Computed properties of AlInGa2Sb3As (Pm)

AlInGa2Sb3As was derived from InGaSb2 (P3m1; itself made from InN by substitution) by making a 1 + 1 superlattice of In and Al (11-20) planes, then replacing 25% of the Sb by As in an ordered pattern.

Method
Structure relaxed by PBEsol in the program VASP. Relaxed separately: the machine-learned potential PET-MAD-S 1.6, r2SCAN (our DFT code) and revPBE+D3(BJ) (our DFT code).

Computing times, on virtual CPUs of a shared Intel Xeon (Granite Rapids) server
Method | k-points | One run
PBEsol (VASP) | 6×3×3 | not given
revPBE+D3(BJ) (our DFT code) | 6×3×3 | 34 s on 1 CPU
r2SCAN (our DFT code) | 6×3×3 | 69 s on 1 CPU
HSE06 (VASP) | 3×2×2 | not given
PET-MAD-S 1.6 | n/a | under 1 s on 1 CPU
One run is the wall time to compute the 8-atom cell from scratch, at fixed geometry with those k-points, plus any analysis of its bands, orbitals and charges, which differs between methods.

Structure
The crystal is monoclinic (Pm). Its primitive cell in extended XYZ format, in Å:
8
Lattice="0 0 4.3137 7.1024 0.001 0 0.0011 7.473 0" pbc="T T T"
Ga 0.045 2.341 0
Ga 0.028 6.335 2.157
Al 3.363 0.003 0
In 3.573 3.78 2.157
As 0.869 7.443 0
Sb 0.78 3.732 2.157
Sb 4.508 2.359 0
Sb 4.454 6.392 2.157

Al has 1 As at 2.50 and 3 Sb at 2.62 to 2.65 Å; In has 4 Sb at 2.75 to 2.79 Å.

Properties
Formation energy (eV/atom): PBEsol gives −0.103, PET-MAD-S 1.6 gives −0.242, r2SCAN gives −0.240, revPBE+D3(BJ) gives −0.039
Volume per atom (Å³): PBEsol gives 28.62, PET-MAD-S 1.6 gives 28.92, r2SCAN gives 28.92, revPBE+D3(BJ) gives 28.36
Bulk modulus (GPa): PET-MAD-S 1.6 gives 49

It has no band gap in PBEsol.

Stability
At 0 K, PET-MAD-S 1.6 finds no imaginary vibration in a supercell of 16 atoms. Its PBEsol energy of mixing from AlInGa2Sb4 and AlInGa2As4 in the Pm structure is +30 meV/atom.